Relaxed structures: FeCo4Ga3

In FeCo4Ga3, every Ga atom was replaced by Al, Zn or Ge. Each began in the structure of FeCo4Ga3, and the atoms and the lattice relaxed within its symmetry.

FeCo4Ga3 (P4/mmm), spin-polarized, relaxed in HSE06 (doubtful):
{"group": "P4/mmm", "cell": {"a": 2.898, "c": 11.459}, "sites": [["Co", "2h", 0.5, 0.5, 0.1213], ["Co", "2h", 0.5, 0.5, 0.3772], ["Fe", "1a", 0, 0, 0], ["Ga", "1b", 0, 0, 0.5], ["Ga", "2g", 0, 0, 0.2499]]}

FeCo4Ga3 (P4/mmm), spin-polarized, relaxed in HSE12s (doubtful):
{"group": "P4/mmm", "cell": {"a": 3.011, "c": 11.977}, "sites": [["Co", "2h", 0.5, 0.5, 0.1176], ["Co", "2h", 0.5, 0.5, 0.3725], ["Fe", "1a", 0, 0, 0], ["Ga", "1b", 0, 0, 0.5], ["Ga", "2g", 0, 0, 0.2372]]}

FeCo4Al3 (P4/mmm), spin-polarized, relaxed in HSE12s (doubtful):
{"group": "P4/mmm", "cell": {"a": 2.968, "c": 11.875}, "sites": [["Al", "1b", 0, 0, 0.5], ["Al", "2g", 0, 0, 0.2398], ["Co", "2h", 0.5, 0.5, 0.1194], ["Co", "2h", 0.5, 0.5, 0.373], ["Fe", "1a", 0, 0, 0]]}

FeCo4Zn3 (P4/mmm), spin-polarized, relaxed in r2SCAN (doubtful):
{"group": "P4/mmm", "cell": {"a": 2.875, "c": 11.337}, "sites": [["Co", "2h", 0.5, 0.5, 0.1194], ["Co", "2h", 0.5, 0.5, 0.3752], ["Fe", "1a", 0, 0, 0], ["Zn", "1b", 0, 0, 0.5], ["Zn", "2g", 0, 0, 0.2464]]}

FeCo4Zn3 (P4/mmm), spin-polarized, relaxed in HSE12s (doubtful):
{"group": "P4/mmm", "cell": {"a": 3.013, "c": 11.865}, "sites": [["Co", "2h", 0.5, 0.5, 0.12], ["Co", "2h", 0.5, 0.5, 0.3758], ["Fe", "1a", 0, 0, 0], ["Zn", "1b", 0, 0, 0.5], ["Zn", "2g", 0, 0, 0.2401]]}

FeCo4Ge3 (P4/mmm), spin-polarized, relaxed in r2SCAN:
{"group": "P4/mmm", "cell": {"a": 2.908, "c": 11.344}, "sites": [["Co", "2h", 0.5, 0.5, 0.1209], ["Co", "2h", 0.5, 0.5, 0.3736], ["Fe", "1a", 0, 0, 0], ["Ge", "1b", 0, 0, 0.5], ["Ge", "2g", 0, 0, 0.2452]]}

FeCo4Ge3 (P4/mmm), spin-polarized, relaxed in HSE06:
{"group": "P4/mmm", "cell": {"a": 2.917, "c": 11.366}, "sites": [["Co", "2h", 0.5, 0.5, 0.1219], ["Co", "2h", 0.5, 0.5, 0.375], ["Fe", "1a", 0, 0, 0], ["Ge", "1b", 0, 0, 0.5], ["Ge", "2g", 0, 0, 0.2464]]}

FeCo4Ge3 (P4/mmm), spin-polarized, relaxed in HSE12s (doubtful):
{"group": "P4/mmm", "cell": {"a": 3.078, "c": 12.148}, "sites": [["Co", "2h", 0.5, 0.5, 0.1143], ["Co", "2h", 0.5, 0.5, 0.3662], ["Fe", "1a", 0, 0, 0], ["Ge", "1b", 0, 0, 0.5], ["Ge", "2g", 0, 0, 0.2294]]}

FeCo4Al3 (P4/mmm), held on the lattice of FeCo4Ga3, spin-polarized, relaxed in PBEsol:
{"group": "P4/mmm", "cell": {"a": 2.836, "c": 11.312}, "sites": [["Al", "1b", 0, 0, 0.5], ["Al", "2g", 0, 0, 0.2482], ["Co", "2h", 0.5, 0.5, 0.1196], ["Co", "2h", 0.5, 0.5, 0.3744], ["Fe", "1a", 0, 0, 0]]}

FeCo4Al3 (P4/mmm), held on the lattice of FeCo4Ga3, spin-polarized, relaxed in r2SCAN:
{"group": "P4/mmm", "cell": {"a": 2.844, "c": 11.459}, "sites": [["Al", "1b", 0, 0, 0.5], ["Al", "2g", 0, 0, 0.2492], ["Co", "2h", 0.5, 0.5, 0.1207], ["Co", "2h", 0.5, 0.5, 0.3755], ["Fe", "1a", 0, 0, 0]]}

FeCo4Al3 (P4/mmm), held on the lattice of FeCo4Ga3, spin-polarized, relaxed in HSE12s (doubtful):
{"group": "P4/mmm", "cell": {"a": 3.01, "c": 11.988}, "sites": [["Al", "1b", 0, 0, 0.5], ["Al", "2g", 0, 0, 0.2399], ["Co", "2h", 0.5, 0.5, 0.1192], ["Co", "2h", 0.5, 0.5, 0.3731], ["Fe", "1a", 0, 0, 0]]}
